Computed properties of RuPt3Cu2Al6 (I4mm)

RuPt3Cu2Al6 was modelled from Ru2CoAl3 (P4/mmm) by replacing Co by Cu, then replacing 75% of the Ru by Pt in an ordered pattern.

We optimised the atoms and lattice with plane-wave r2SCAN in our DFT code, keeping the symmetry. For comparison we relaxed it with the hybrid HISS (our DFT code), PBEsol (our DFT code) and the machine-learned potential PET-MAD-S 1.6.

Computing times, on virtual CPUs of a shared AMD EPYC server
Method | k-points | One run
r2SCAN (our DFT code) | 7×7×7 | 98 s on 1 CPU
PBEsol (our DFT code) | 7×7×7 | 60 s on 1 CPU
LAK (VASP) | 7×7×7 | not given
TM (VASP) | 7×7×7 | not given
HISS (our DFT code) | 7×7×7 | 98 s on 8 CPUs
PET-MAD-S 1.6 | n/a | under 1 s on 1 CPU
One run is the wall time to compute the 12-atom cell from scratch, at fixed geometry with those k-points, plus any analysis of its bands, orbitals and charges, which differs between methods.

HISS tends to make a metal's bands too wide and its moments too large, so a GGA is often nearer to measurement. HISS is a doubly range-separated hybrid on PBE, with exact exchange only at middle range. The density of states is a broadened average over interpolated bands, and can be 20% or more from the value at the Fermi level itself.

The crystal is tetragonal (I4mm). Its primitive cell in POSCAR format:
RuPt3Cu2Al6
1.0
-3.0045 3.0045 0
-3.0045 -3.0045 0
3.0045 0 9.0954
Al Cu Pt Ru
6 2 3 1
Direct
0.2525 0.7525 0.5049
0.7525 0.2525 0.5049
0.0789 0.5789 0.1578
0.5789 0.0789 0.1578
0.419 0.919 0.838
0.919 0.419 0.838
0.9956 0.9956 0.9912
0.5013 0.5013 0.0026
0.1562 0.1562 0.3123
0.6724 0.6724 0.3449
0.3374 0.3374 0.6749
0.8363 0.8363 0.6726

Property | Method and value
Formation energy (eV/atom) | r2SCAN gives −0.740, PBEsol gives −0.691, PET-MAD-S 1.6 gives −0.739
Volume per atom (Å³) | r2SCAN gives 13.68, HISS gives 13.63, PBEsol gives 13.61, PET-MAD-S 1.6 gives 13.78
Bulk modulus (GPa) | PBEsol gives 173, PET-MAD-S 1.6 gives 144
Density of states within 0.4 eV of E_F (states/eV per atom) | r2SCAN gives 0.30, HISS gives 0.21, PBEsol gives 0.33

It has no band gap in r2SCAN, and the states at the Fermi level are mainly Al p, Ru d and Pt d. It has none in HISS either.

At 0 K, r2SCAN finds no imaginary vibration at the zone centre.